BaPtBiO6 (P312)

The starting structure is a calculated one from the Alexandria database (agm005092722).

How was it computed?
We optimised the atoms and lattice with plane-wave r2SCAN in our DFT code, keeping the symmetry. For comparison we relaxed it with the hybrid HSE06 (our DFT code) and PBEsol (our DFT code).

Computing times, on virtual CPUs of a shared AMD EPYC server
Method | k-points | One run
r2SCAN (our DFT code) | 6×6×5 | 56 s on 1 CPU
r2SCAN (VASP) | 6×6×5 | not given
PBEsol (our DFT code) | 6×6×5 | 29 s on 1 CPU
v2-sregTM (VASP) | 6×6×5 | not given
MS2 (VASP) | 6×6×5 | not given
HSE06 (our DFT code) | 6×6×5 | 72 s on 4 CPUs
One run is the wall time to compute the 9-atom cell from scratch, at fixed geometry with those k-points, plus any analysis of its bands, orbitals and charges, which differs between methods.

HSE06 tends to make a metal's bands too wide and its moments too large, so a GGA is often nearer to measurement. The density of states is a broadened average over interpolated bands, and can be 20% or more from the value at the Fermi level itself. The k-mesh alone can make changes of about 3% in the density of states, so its trend here is hardly resolved.

What does the calculation predict?
Method | Formation energy (eV/atom) | Volume per atom (Å³) | Bulk modulus (GPa) | Density of states at E_F (states/eV per atom)
r2SCAN | −1.309 | 16.44 | n/a | 0.87
HSE06 | −1.076 | 16.27 | n/a | 0.75
PBEsol | −1.270 | 16.24 | 86 | 0.83

It has no band gap in r2SCAN, and the states at the Fermi level are mainly O p and Pt d. It has none in HSE06 either.

What is known of its stability?
At 0 K, r2SCAN finds no imaginary vibration at the zone centre, though HSE06 finds it unstable, with imaginary vibration at the zone centre (down to 402i cm⁻¹).

Where are the atoms?
The crystal is trigonal (P312). Its primitive cell in JSON:
{"lattice_angstrom": [[2.7227, 0.0, 4.7159], [2.7227, 0.0, -4.7159], [0.0, 5.7631, 0.0]], "species": ["O", "O", "O", "O", "O", "O", "Ba", "Pt", "Bi"], "fractional": [[0.3831, 0.0228, 0.6942], [0.9772, 0.3603, 0.6942], [0.6397, 0.6169, 0.6942], [0.9772, 0.6169, 0.3058], [0.6397, 0.0228, 0.3058], [0.3831, 0.3603, 0.3058], [0.0, 0.0, 0.0], [0.6667, 0.3333, 0.5], [0.3333, 0.6667, 0.5]]}